Relaxed structures: MgZn7O8

In MgZn7O8, every Zn atom was replaced by Cu or Cd. Each began in the structure of MgZn7O8, and the atoms and the lattice relaxed within its symmetry.

MgZn7O8 (Pm), relaxed in PBEsol (VASP):
{"group": "Pm", "cell": {"a": 5.575, "b": 3.23, "c": 10.689, "beta": 100.16}, "sites": [["Mg", "1a", 0.7481, 0, 0.2494], ["O", "1a", 0.0609, 0, 0.1879], ["O", "1a", 0.3129, 0, 0.9375], ["O", "1a", 0.5627, 0, 0.6876], ["O", "1a", 0.8123, 0, 0.4365], ["O", "1b", 0.0627, 0.5, 0.6878], ["O", "1b", 0.3123, 0.5, 0.4371], ["O", "1b", 0.5648, 0.5, 0.1881], ["O", "1b", 0.8127, 0.5, 0.9378], ["Zn", "1a", 0.0008, 0, 0.0004], ["Zn", "1a", 0.25, 0, 0.7499], ["Zn", "1a", 0.5004, 0, 0.5], ["Zn", "1b", 0.2509, 0.5, 0.2485], ["Zn", "1b", 0.4995, 0.5, 0.0008], ["Zn", "1b", 0.7498, 0.5, 0.7502], ["Zn", "1b", 0.9992, 0.5, 0.5004]]}

MgZn7O8 (Pm), relaxed in PBE (CP2K):
{"group": "Pm", "cell": {"a": 5.671, "b": 3.288, "c": 10.867, "beta": 100.13}, "sites": [["Mg", "1a", 0.7406, 0, 0.2469], ["O", "1a", 0.058, 0, 0.1884], ["O", "1a", 0.3135, 0, 0.9372], ["O", "1a", 0.5664, 0, 0.6886], ["O", "1a", 0.8124, 0, 0.4357], ["O", "1b", 0.0653, 0.5, 0.6877], ["O", "1b", 0.314, 0.5, 0.4381], ["O", "1b", 0.5589, 0.5, 0.1869], ["O", "1b", 0.8144, 0.5, 0.9388], ["Zn", "1a", 0.0027, 0, 0.001], ["Zn", "1a", 0.2524, 0, 0.7496], ["Zn", "1a", 0.5024, 0, 0.5009], ["Zn", "1b", 0.2468, 0.5, 0.2497], ["Zn", "1b", 0.4993, 0.5, 0.9995], ["Zn", "1b", 0.7535, 0.5, 0.7511], ["Zn", "1b", 0.9993, 0.5, 0.4999]]}

MgCu7O8 (Pm), relaxed in PBE (CP2K):
{"group": "Pm", "cell": {"a": 5.568, "b": 3.254, "c": 10.687, "beta": 100.33}, "sites": [["Cu", "1a", 0.0039, 0, 0.0002], ["Cu", "1a", 0.25, 0, 0.7471], ["Cu", "1a", 0.501, 0, 0.5016], ["Cu", "1b", 0.2426, 0.5, 0.254], ["Cu", "1b", 0.497, 0.5, 0.9975], ["Cu", "1b", 0.7545, 0.5, 0.7507], ["Cu", "1b", 0.9995, 0.5, 0.4985], ["Mg", "1a", 0.74, 0, 0.2466], ["O", "1a", 0.0637, 0, 0.1873], ["O", "1a", 0.3123, 0, 0.9337], ["O", "1a", 0.5676, 0, 0.6902], ["O", "1a", 0.8142, 0, 0.4392], ["O", "1b", 0.0665, 0.5, 0.6886], ["O", "1b", 0.3161, 0.5, 0.4407], ["O", "1b", 0.557, 0.5, 0.1854], ["O", "1b", 0.814, 0.5, 0.9387]]}

MgCd7O8 (Pm), relaxed in PBEsol (VASP):
{"group": "Pm", "cell": {"a": 6.139, "b": 3.524, "c": 11.793, "beta": 99.89}, "sites": [["Cd", "1a", 0.0004, 0, 0.0056], ["Cd", "1a", 0.2501, 0, 0.7517], ["Cd", "1a", 0.505, 0, 0.4969], ["Cd", "1b", 0.2522, 0.5, 0.2475], ["Cd", "1b", 0.5066, 0.5, 0.01], ["Cd", "1b", 0.751, 0.5, 0.7504], ["Cd", "1b", 0.9921, 0.5, 0.4929], ["Mg", "1a", 0.7487, 0, 0.2497], ["O", "1a", 0.0395, 0, 0.1941], ["O", "1a", 0.3147, 0, 0.9414], ["O", "1a", 0.5608, 0, 0.685], ["O", "1a", 0.8053, 0, 0.4196], ["O", "1b", 0.0602, 0.5, 0.682], ["O", "1b", 0.3113, 0.5, 0.4354], ["O", "1b", 0.5902, 0.5, 0.2], ["O", "1b", 0.8118, 0.5, 0.9379]]}

MgCd7O8 (Pm), relaxed in PBE (CP2K):
{"group": "Pm", "cell": {"a": 6.248, "b": 3.591, "c": 11.999, "beta": 99.92}, "sites": [["Cd", "1a", 0.243, 0, 0.7521], ["Cd", "1a", 0.5019, 0, 0.4954], ["Cd", "1a", 0.9955, 0, 0.0036], ["Cd", "1b", 0.2619, 0.5, 0.2464], ["Cd", "1b", 0.5042, 0.5, 0.0103], ["Cd", "1b", 0.7409, 0.5, 0.749], ["Cd", "1b", 0.994, 0.5, 0.4948], ["Mg", "1a", 0.7645, 0, 0.2529], ["O", "1a", 0.0504, 0, 0.1927], ["O", "1a", 0.3124, 0, 0.942], ["O", "1a", 0.5521, 0, 0.6836], ["O", "1a", 0.8075, 0, 0.4225], ["O", "1b", 0.0534, 0.5, 0.6836], ["O", "1b", 0.3098, 0.5, 0.4341], ["O", "1b", 0.6008, 0.5, 0.2004], ["O", "1b", 0.8076, 0.5, 0.9367]]}
